Cubic BaPtSn from first principles

BaPtSn was built from BaPtGe (P213) by replacing Ge by Sn.

Structure relaxed by r2SCAN in the program VASP. Also run on that structure: WC (GPAW). Relaxed separately: PBEsol (VASP) and the machine-learned potential PET-MAD-S 1.6.

Computing times, on virtual CPUs of a shared Intel Xeon server
Method | k-points | One run
r2SCAN (VASP) | 5×5×5 | not given
r2SCAN (GPAW) | 5×5×5 | 9.3 min on 8 CPUs
PBEsol (VASP) | 5×5×5 | not given
WC (GPAW) | 5×5×5 | 3.7 min on 2 CPUs
LAK (VASP) | 5×5×5 | not given
PET-MAD-S 1.6 | n/a | under 1 s on 1 CPU
One run is the wall time to compute the 12-atom cell from scratch, at fixed geometry with those k-points, plus any analysis of its bands, orbitals and charges, which differs between methods.

The density of states is a broadened average over interpolated bands, and can be 20% or more from the value at the Fermi level itself. A review of the runs doubts the density of states, as the average over energy may be far from the value at the Fermi level itself, and can even change the other way.

The crystal is cubic (P213). Its primitive cell in POSCAR format:
BaPtSn
1.0
-7.1482 0 0
0 -7.1482 0
0 0 7.1482
Sn Ba Pt
4 4 4
Direct
0.3396 0.6604 0.1604
0.1604 0.3396 0.6604
0.6604 0.1604 0.3396
0.8396 0.8396 0.8396
0.1534 0.1534 0.1534
0.6534 0.3466 0.8466
0.3466 0.8466 0.6534
0.8466 0.6534 0.3466
0.4199 0.4199 0.4199
0.0801 0.5801 0.9199
0.9199 0.0801 0.5801
0.5801 0.9199 0.0801

Formation energy (eV/atom): r2SCAN gives −0.968, PBEsol gives −0.847, PET-MAD-S 1.6 gives −0.962
Volume per atom (Å³): r2SCAN gives 30.44, PBEsol gives 29.56, PET-MAD-S 1.6 gives 30.52
Bulk modulus (GPa): PET-MAD-S 1.6 gives 59
Density of states within 0.4 eV of E_F (states/eV per atom): r2SCAN gives 0.30, PBEsol gives 0.33, WC gives 0.34

It has no band gap in r2SCAN, and the states at the Fermi level are mainly Sn p and Pt d.

At 0 K, PET-MAD-S 1.6 finds no imaginary vibration at the zone centre.